Relaxed structures: Nb5Mo4Fe

In Nb5Mo4Fe, every Nb atom was replaced by Ti, Cr, Hf or W. Each began in the structure of Nb5Mo4Fe, and the atoms and the lattice relaxed within its symmetry.

Nb5Mo4Fe (P4/mmm), spin-polarized, relaxed in r2SCAN (VASP):
{"group": "P4/mmm", "cell": {"a": 3.209, "c": 15.871}, "sites": [["Fe", "1d", 0.5, 0.5, 0.5], ["Mo", "2h", 0.5, 0.5, 0.1014], ["Mo", "2h", 0.5, 0.5, 0.3054], ["Nb", "1a", 0, 0, 0], ["Nb", "2g", 0, 0, 0.2037], ["Nb", "2g", 0, 0, 0.4047]]}

Cr5Mo4Fe (P4/mmm), spin-polarized, relaxed in r2SCAN (VASP) (doubtful):
{"group": "P4/mmm", "cell": {"a": 2.999, "c": 14.754}, "sites": [["Cr", "1a", 0, 0, 0], ["Cr", "2g", 0, 0, 0.2036], ["Cr", "2g", 0, 0, 0.4045], ["Fe", "1d", 0.5, 0.5, 0.5], ["Mo", "2h", 0.5, 0.5, 0.1027], ["Mo", "2h", 0.5, 0.5, 0.3083]]}

Hf5Mo4Fe (P4/mmm), relaxed in r2SCAN (VASP):
{"group": "P4/mmm", "cell": {"a": 3.247, "c": 16.618}, "sites": [["Fe", "1d", 0.5, 0.5, 0.5], ["Hf", "1a", 0, 0, 0], ["Hf", "2g", 0, 0, 0.2043], ["Hf", "2g", 0, 0, 0.4073], ["Mo", "2h", 0.5, 0.5, 0.1022], ["Mo", "2h", 0.5, 0.5, 0.3045]]}

W5Mo4Fe (P4/mmm), spin-polarized, relaxed in r2SCAN (VASP):
{"group": "P4/mmm", "cell": {"a": 3.155, "c": 15.511}, "sites": [["Fe", "1d", 0.5, 0.5, 0.5], ["Mo", "2h", 0.5, 0.5, 0.1022], ["Mo", "2h", 0.5, 0.5, 0.3065], ["W", "1a", 0, 0, 0], ["W", "2g", 0, 0, 0.2042], ["W", "2g", 0, 0, 0.4065]]}

W5Mo4Fe (P4/mmm), held on the lattice of Nb5Mo4Fe, spin-polarized, relaxed in PBEsol (GPAW):
{"group": "P4/mmm", "cell": {"a": 3.173, "c": 15.744}, "sites": [["Fe", "1d", 0.5, 0.5, 0.5], ["Mo", "2h", 0.5, 0.5, 0.1022], ["Mo", "2h", 0.5, 0.5, 0.3065], ["W", "1a", 0, 0, 0], ["W", "2g", 0, 0, 0.2042], ["W", "2g", 0, 0, 0.4064]]}

W5Mo4Fe (P4/mmm), held on the lattice of Nb5Mo4Fe, spin-polarized, relaxed in r2SCAN (VASP):
{"group": "P4/mmm", "cell": {"a": 3.209, "c": 15.872}, "sites": [["Fe", "1d", 0.5, 0.5, 0.5], ["Mo", "2h", 0.5, 0.5, 0.102], ["Mo", "2h", 0.5, 0.5, 0.3059], ["W", "1a", 0, 0, 0], ["W", "2g", 0, 0, 0.2035], ["W", "2g", 0, 0, 0.4051]]}
